Y6SnGeC2 (Fm-3m)

This crystal was modelled from Y3SnC (Pm-3m) by replacing 50% of the Sn by Ge in an ordered pattern.

How was it computed?
The geometry is from r2SCAN (our DFT code, 500 eV cutoff) under symmetry constraints. Values from the hybrid HSE06 (our DFT code), PBEsol (our DFT code) and the machine-learned potential PET-OMat-S follow a separate relaxation.

Computing times, on virtual CPUs of a shared AMD EPYC server
Method | k-points | One run
r2SCAN (our DFT code) | 6×6×6 | 33 s on 1 CPU
r2SCAN (VASP) | 6×6×6 | not given
PBEsol (our DFT code) | 6×6×6 | 16 s on 1 CPU
r2SCAN-L (VASP) | 6×6×6 | not given
r2SCAN (our DFT code, second run) | 6×6×6 | 81 s on 1 CPU
HISS (our DFT code) | 6×6×6 | 29 s on 8 CPUs
HSE06 (our DFT code) | 6×6×6 | 26 s on 8 CPUs
PET-OMat-S | n/a | under 1 s on 1 CPU
One run is the wall time to compute the 10-atom cell from scratch, at fixed geometry with those k-points, plus any analysis of its bands, orbitals and charges, which differs between methods.

The formation energy's elemental references include diamond-cubic C. HSE06 tends to make a metal's bands too wide and its moments too large, so a GGA is often nearer to measurement. The density of states is a broadened average over interpolated bands, and can be 20% or more from the value at the Fermi level itself.

Where are the atoms?
The crystal is cubic, Fm-3m (No. 225), with a = 9.701 Å. Its sites are C 8c (1/4, 1/4, 1/4); Y 24d (0, 1/4, 1/4); Ge 4a (0, 0, 0); Sn 4b (0, 0, 1/2).

What does the calculation predict?
Property | r2SCAN | HSE06 | PBEsol | PET-OMat-S
Formation energy (eV/atom) | −0.763 | −0.730 | −0.670 | −0.653
Volume per atom (Å³) | 22.82 | 22.70 | 22.12 | 22.85
Bulk modulus (GPa) | n/a | 88 | 89 | 81
Density of states within 0.4 eV of E_F (states/eV per atom) | 0.41 | 0.37 | 0.41 | n/a
Shear modulus (GPa) | n/a | 70 | 67 | 63
Debye temperature from elasticity (K) | n/a | 413 | 404 | 393

It has no band gap in r2SCAN, and the states at the Fermi level are mainly Y d. It has none in HISS or HSE06 either.

What is known of its stability?
At 0 K, r2SCAN finds no imaginary vibration at the zone centre, though PET-OMat-S finds a vibration that is very soft or unstable. Its r2SCAN energy of mixing from Y3SnC and Y3GeC in the Pm-3m structure is +4 meV/atom.